Relaxed structures: MgAg

Biaxial strain was applied to MgAg in the (111) plane. Positive strain is tensile. The atoms and the rest of the lattice relaxed, so that the only stress is the imposed one.

MgAg (Pm-3m), -1.5% biaxial strain in the (111) plane, relaxed in PBEsol (VASP):
{"group": "R-3m", "cell": {"a": 4.573, "c": 5.725}, "sites": [["Ag", "3a", 0, 0, 0], ["Mg", "3b", 0, 0, 0.5]]}

MgAg (Pm-3m), -0.75% biaxial strain in the (111) plane, relaxed in PBEsol (VASP):
{"group": "R-3m", "cell": {"a": 4.608, "c": 5.704}, "sites": [["Ag", "3a", 0, 0, 0], ["Mg", "3b", 0, 0, 0.5]]}

MgAg (Pm-3m), +0.75% biaxial strain in the (111) plane, relaxed in PBEsol (VASP):
{"group": "R-3m", "cell": {"a": 4.678, "c": 5.671}, "sites": [["Ag", "3a", 0, 0, 0], ["Mg", "3b", 0, 0, 0.5]]}

MgAg (Pm-3m), +1.5% biaxial strain in the (111) plane, relaxed in PBEsol (VASP):
{"group": "R-3m", "cell": {"a": 4.712, "c": 5.657}, "sites": [["Ag", "3a", 0, 0, 0], ["Mg", "3b", 0, 0, 0.5]]}

MgAg (Pm-3m), +1.5% biaxial strain in the (111) plane, other dimensions held, relaxed in PBEsol (VASP):
{"group": "R-3m", "cell": {"a": 4.712, "c": 5.686}, "sites": [["Ag", "3a", 0, 0, 0], ["Mg", "3b", 0, 0, 0.5]]}
